Relaxed structures: Pt3Zn

Films of Pt3Zn with (111) faces were cut to different thicknesses. Each has the bulk's composition, and bare surfaces. The in-plane lattice was held at the bulk's, and all atoms relaxed.

The (111) surface of Pt3Zn (Pm-3m), 4.5 Å film, relaxed in PBEsol (Quantum ESPRESSO):
8
Lattice="5.4719 0 0 -2.736 4.7388 0 0 0 15.237" pbc="T T F"
Pt 0 1.615 6.525
Zn 2.736 1.58 6.459
Pt -1.338 3.932 6.525
Pt 1.338 3.932 6.525
Pt 1.398 0.807 8.712
Pt 4.074 0.807 8.712
Pt 2.736 3.124 8.712
Zn 0 3.159 8.778

The (111) surface of Pt3Zn (Pm-3m), 6.7 Å film, relaxed in PBEsol (Quantum ESPRESSO):
12
Lattice="5.4719 0 0 -2.736 4.7388 0 0 0 17.474" pbc="T T F"
Zn 2.736 1.58 6.442
Pt 0 1.6 6.538
Pt -1.35 3.939 6.538
Pt 1.35 3.939 6.538
Pt 1.368 0.79 8.737
Pt 4.104 0.79 8.737
Zn 0 3.159 8.737
Pt 2.736 3.159 8.737
Pt -1.35 2.38 10.936
Pt 1.35 2.38 10.936
Pt 0 4.718 10.936
Zn 0 0 11.032

The (111) surface of Pt3Zn (Pm-3m), 8.9 Å film, relaxed in PBEsol (Quantum ESPRESSO):
16
Lattice="5.4719 0 0 -2.736 4.7388 0 0 0 19.7111" pbc="T T F"
Zn 2.736 1.58 6.448
Pt 0 1.592 6.555
Pt -1.358 3.943 6.555
Pt 1.358 3.943 6.555
Zn 0 3.159 8.742
Pt 1.374 0.793 8.757
Pt 4.098 0.793 8.757
Pt 2.736 3.152 8.757
Zn 0 0 10.969
Pt 2.736 0.007 10.955
Pt 1.374 2.366 10.955
Pt 4.098 2.366 10.955
Pt 0 1.568 13.156
Pt -1.378 3.955 13.156
Pt 1.378 3.955 13.156
Zn 2.736 1.58 13.263

The (111) surface of Pt3Zn (Pm-3m), 11.2 Å film, relaxed in PBEsol (Quantum ESPRESSO):
20
Lattice="5.4719 0 0 -2.736 4.7388 0 0 0 21.9481" pbc="T T F"
Zn 2.736 1.58 6.492
Pt 0 1.592 6.551
Pt -1.358 3.943 6.551
Pt 1.358 3.943 6.551
Zn 0 3.159 8.737
Pt 1.371 0.792 8.772
Pt 4.101 0.792 8.772
Pt 2.736 3.156 8.772
Zn 0 0 10.974
Pt 2.736 0 10.974
Pt -1.368 2.369 10.974
Pt 1.368 2.369 10.974
Pt 0 1.583 13.176
Zn 2.736 1.58 13.211
Pt -1.365 3.947 13.176
Pt 1.365 3.947 13.176
Pt 1.378 0.796 15.397
Pt 4.094 0.796 15.397
Pt 2.736 3.147 15.397
Zn 0 3.159 15.456
